Relaxed structures: In3AlSb4

Biaxial strain was applied to In3AlSb4 in the (0001) plane. Positive strain is tensile. Indices refer to the conventional cell of the ordered crystal (R3m). On the cubic axes of the simpler crystal in which Al and In aren't told apart, (0001) is of the type {111}. The atoms and the rest of the lattice relaxed, so that the only stress is the imposed one.

In3AlSb4 (R3m), +1.5% biaxial strain in the (0001) plane, relaxed in PBEsol (VASP):
{"group": "R3m", "cell": {"a": 4.619, "c": 88.228}, "sites": [["Al", "3a", 0, 0, 0.7507], ["Al", "3a", 0, 0, 0.8748], ["In", "3a", 0, 0, 0.0006], ["In", "3a", 0, 0, 0.1247], ["In", "3a", 0, 0, 0.2488], ["In", "3a", 0, 0, 0.3765], ["In", "3a", 0, 0, 0.5006], ["In", "3a", 0, 0, 0.6247], ["Sb", "3a", 0, 0, 0.0926], ["Sb", "3a", 0, 0, 0.2167], ["Sb", "3a", 0, 0, 0.3445], ["Sb", "3a", 0, 0, 0.4686], ["Sb", "3a", 0, 0, 0.5927], ["Sb", "3a", 0, 0, 0.7204], ["Sb", "3a", 0, 0, 0.8445], ["Sb", "3a", 0, 0, 0.9686]]}

In3AlSb4 (R3m), +3% biaxial strain in the (0001) plane, relaxed in PBEsol (VASP):
{"group": "R3m", "cell": {"a": 4.688, "c": 87.497}, "sites": [["Al", "3a", 0, 0, 0.7508], ["Al", "3a", 0, 0, 0.8749], ["In", "3a", 0, 0, 0.0008], ["In", "3a", 0, 0, 0.1249], ["In", "3a", 0, 0, 0.249], ["In", "3a", 0, 0, 0.3766], ["In", "3a", 0, 0, 0.5007], ["In", "3a", 0, 0, 0.6249], ["Sb", "3a", 0, 0, 0.0924], ["Sb", "3a", 0, 0, 0.2166], ["Sb", "3a", 0, 0, 0.3443], ["Sb", "3a", 0, 0, 0.4685], ["Sb", "3a", 0, 0, 0.5926], ["Sb", "3a", 0, 0, 0.7202], ["Sb", "3a", 0, 0, 0.8443], ["Sb", "3a", 0, 0, 0.9685]]}

In3AlSb4 (R3m), +4.5% biaxial strain in the (0001) plane, relaxed in PBEsol (VASP):
{"group": "R3m", "cell": {"a": 4.756, "c": 86.854}, "sites": [["Al", "3a", 0, 0, 0.125], ["Al", "3a", 0, 0, 0.2492], ["In", "3a", 0, 0, 0.3749], ["In", "3a", 0, 0, 0.4991], ["In", "3a", 0, 0, 0.6232], ["In", "3a", 0, 0, 0.7508], ["In", "3a", 0, 0, 0.875], ["In", "3a", 0, 0, 0.9991], ["Sb", "3a", 0, 0, 0.0317], ["Sb", "3a", 0, 0, 0.1558], ["Sb", "3a", 0, 0, 0.28], ["Sb", "3a", 0, 0, 0.4075], ["Sb", "3a", 0, 0, 0.5317], ["Sb", "3a", 0, 0, 0.6558], ["Sb", "3a", 0, 0, 0.7835], ["Sb", "3a", 0, 0, 0.9077]]}

In3AlSb4 (R3m), +4.5% biaxial strain in the (0001) plane, other dimensions held, relaxed in PBEsol (VASP):
{"group": "R3m", "cell": {"a": 4.756, "c": 89.025}, "sites": [["Al", "3a", 0, 0, 0.1253], ["Al", "3a", 0, 0, 0.2494], ["In", "3a", 0, 0, 0.3751], ["In", "3a", 0, 0, 0.4993], ["In", "3a", 0, 0, 0.6234], ["In", "3a", 0, 0, 0.751], ["In", "3a", 0, 0, 0.8751], ["In", "3a", 0, 0, 0.9993], ["Sb", "3a", 0, 0, 0.0315], ["Sb", "3a", 0, 0, 0.1557], ["Sb", "3a", 0, 0, 0.2798], ["Sb", "3a", 0, 0, 0.4073], ["Sb", "3a", 0, 0, 0.5315], ["Sb", "3a", 0, 0, 0.6556], ["Sb", "3a", 0, 0, 0.7833], ["Sb", "3a", 0, 0, 0.9075]]}
